Relaxed structures: Ni15Al4Ge

Shear strain was applied to Ni15Al4Ge between [110] and [001]. The strain is the decrease of the right angle between them, in hundredths of a radian. Indices refer to the conventional cell of the ordered crystal (P4/mmm). Only the atoms relaxed in the strained cells.

Ni15Al4Ge (P4/mmm), spin-polarized, relaxed in PBEsol (VASP):
{"group": "P4/mmm", "cell": {"a": 3.521, "c": 17.606}, "sites": [["Al", "2g", 0, 0, 0.2006], ["Al", "2g", 0, 0, 0.4], ["Ge", "1a", 0, 0, 0], ["Ni", "1c", 0.5, 0.5, 0], ["Ni", "2e", 0, 0.5, 0.5], ["Ni", "2h", 0.5, 0.5, 0.1997], ["Ni", "2h", 0.5, 0.5, 0.4001], ["Ni", "4i", 0, 0.5, 0.0999], ["Ni", "4i", 0, 0.5, 0.3003]]}

Ni15Al4Ge (P4/mmm), +0.75% shear strain between [110] and [001], spin-polarized, relaxed in PBEsol (VASP):
{"group": "C2/m", "cell": {"a": 4.979, "b": 4.979, "c": 17.604, "beta": 90.43}, "sites": [["Al", "4i", 0.0001, 0, 0.6], ["Al", "4i", 0.0003, 0, 0.7994], ["Ge", "2a", 0, 0, 0], ["Ni", "2b", 0, 0.5, 0], ["Ni", "4f", 0.25, 0.25, 0.5], ["Ni", "4i", 0.0001, 0.5, 0.5998], ["Ni", "4i", 0.0002, 0.5, 0.8003], ["Ni", "8j", 0.2497, 0.2499, 0.0998], ["Ni", "8j", 0.2499, 0.25, 0.3003]]}

Ni15Al4Ge (P4/mmm), +1.5% shear strain between [110] and [001], spin-polarized, relaxed in PBEsol (VASP):
{"group": "C2/m", "cell": {"a": 4.979, "b": 4.979, "c": 17.604, "beta": 90.86}, "sites": [["Al", "4i", 0.0001, 0, 0.6], ["Al", "4i", 0.0006, 0, 0.7994], ["Ge", "2a", 0, 0, 0], ["Ni", "2b", 0, 0.5, 0], ["Ni", "4f", 0.25, 0.25, 0.5], ["Ni", "4i", 0.0001, 0.5, 0.5999], ["Ni", "4i", 0.0004, 0.5, 0.8003], ["Ni", "8j", 0.2493, 0.2498, 0.0999], ["Ni", "8j", 0.2497, 0.25, 0.3003]]}

Ni15Al4Ge (P4/mmm), +2.25% shear strain between [110] and [001], spin-polarized, relaxed in PBEsol (VASP):
{"group": "C2/m", "cell": {"a": 4.979, "b": 4.979, "c": 17.605, "beta": 91.29}, "sites": [["Al", "4i", 0.0003, 0, 0.6], ["Al", "4i", 0.0011, 0, 0.7994], ["Ge", "2a", 0, 0, 0], ["Ni", "2b", 0, 0.5, 0], ["Ni", "4f", 0.25, 0.25, 0.5], ["Ni", "4i", 0.0003, 0.5, 0.5998], ["Ni", "4i", 0.0008, 0.5, 0.8002], ["Ni", "8j", 0.2489, 0.2497, 0.0999], ["Ni", "8j", 0.2493, 0.25, 0.3003]]}
